HfZrPtS3Se3 (Cm)

This crystal was derived from HfZr2S3Se3 (Cm; itself made from ZrS2 by substitution) by replacing 50% of the Zr by Ti in an ordered pattern, then replacing Ti by Pt.

Method
The geometry is from r2SCAN+D3(BJ) (VASP, 450 eV cutoff) under symmetry constraints. Single-point runs followed with the hybrid HSE06+D3(BJ) (VASP).

Computing times, on virtual CPUs of a shared Intel Xeon server
Method | k-points | One run
r2SCAN+D3(BJ) (VASP) | 7×4×7 | 3.9 min on 2 CPUs
r2SCAN (VASP) | 7×4×7 | 8.7 min on 1 CPU
TASK (VASP) | 7×4×7 | 7.8 min on 1 CPU
PBE0 (VASP) | 4×2×4 | 4.8 min on 16 CPUs
HSE06+D3(BJ) (VASP) | 4×2×4 | 4.9 min on 16 CPUs
One run is the wall time to compute the 9-atom cell from scratch, at fixed geometry with those k-points, plus any analysis of its bands, orbitals and charges, which differs between methods.

Spin-orbit coupling is left out of the properties listed below, though the crystal holds Pt. The formation energy's elemental references include the S8 molecule. Optical values are for the mean permittivity over polarisations, from direct transitions, broadened by 0.1 eV or more, and lack excitons, local fields and phonons. They have a k-mesh of their own (10×6×10), which can leave them a few per cent off. For HSE06+D3(BJ) they come from the transitions of r2SCAN+D3(BJ), all moved by the difference between the direct gaps, which can jump by a few tenths of an eV where that gap changes its k-point or its bands. The onset of absorption is not the band gap. In tests on known crystals, it was typically 23% too low in PBEsol and 8% too low in r2SCAN, but 9% too high with the hybrid HSE06.

Structure
data_HfZrPtS3Se3
_symmetry_space_group_name_H-M 'Cm'
_symmetry_Int_Tables_number 8
_cell_length_a 18.355
_cell_length_b 3.683
_cell_length_c 5.979
_cell_angle_alpha 90
_cell_angle_beta 91.35
_cell_angle_gamma 90
loop_
_atom_site_label
_atom_site_fract_x
_atom_site_fract_y
_atom_site_fract_z
S1 0.8984 0 0.2482
S2 0.2193 0 0.2435
S3 0.5488 0 0.2401
Se1 0.4509 0 0.7655
Se2 0.7813 0 0.7484
Se3 0.1055 0 0.7199
Pt1 0.0042 0 0.0028
Zr1 0.6576 0 0.0037
Hf1 0.334 0 0.0279

Properties
Property | Method and value
Band gap (eV) | r2SCAN+D3(BJ) gives 0.94, HSE06+D3(BJ) gives 1.34
Formation energy (eV/atom) | r2SCAN+D3(BJ) gives −1.258
Volume per atom (Å³) | r2SCAN+D3(BJ) gives 22.45
Onset of strong absorption (10 per μm), in eV | r2SCAN+D3(BJ) gives 1.54, HSE06+D3(BJ) gives 1.88

In r2SCAN+D3(BJ) the gap is indirect; the valence edge is mainly Se p and S p; the conduction edge is mainly Zr d. PBE0 typically makes a semiconductor's gap 0.5 eV too wide. The hybrid PBE0 in the program VASP disagrees on the band gap, giving 1.95 eV. The machine-learned potential PET-OMAD-S+D3(BJ) disagrees on the volume per atom, giving 20.01 Å³.

Stability
At 0 K, the machine-learned potential PET-OMAD-S+D3(BJ) finds no imaginary vibration in a supercell of 72 atoms.